Relaxed structures: Ga2TeS

In Ga2TeS, every Ga atom was replaced by In or Hg. Each began in the structure of Ga2TeS, and the atoms and the lattice relaxed within its symmetry.

Ga2TeS (R-3m), unstable to distortion according to a learned potential, relaxed in PBEsol (VASP):
{"group": "R-3m", "cell": {"a": 3.915, "c": 18.837}, "sites": [["Ga", "6c", 0, 0, 0.2409], ["S", "3b", 0, 0, 0.5], ["Te", "3a", 0, 0, 0]]}

Hg2TeS (R-3m), unstable to distortion according to a learned potential, relaxed in PBEsol (VASP):
{"group": "R-3m", "cell": {"a": 4.025, "c": 20.331}, "sites": [["Hg", "6c", 0, 0, 0.2415], ["S", "3b", 0, 0, 0.5], ["Te", "3a", 0, 0, 0]]}

Hg2TeS (R-3m), held on the lattice of Ga2TeS, relaxed in PBEsol (VASP):
{"group": "R-3m", "cell": {"a": 3.915, "c": 18.837}, "sites": [["Hg", "6c", 0, 0, 0.2416], ["S", "3b", 0, 0, 0.5], ["Te", "3a", 0, 0, 0]]}
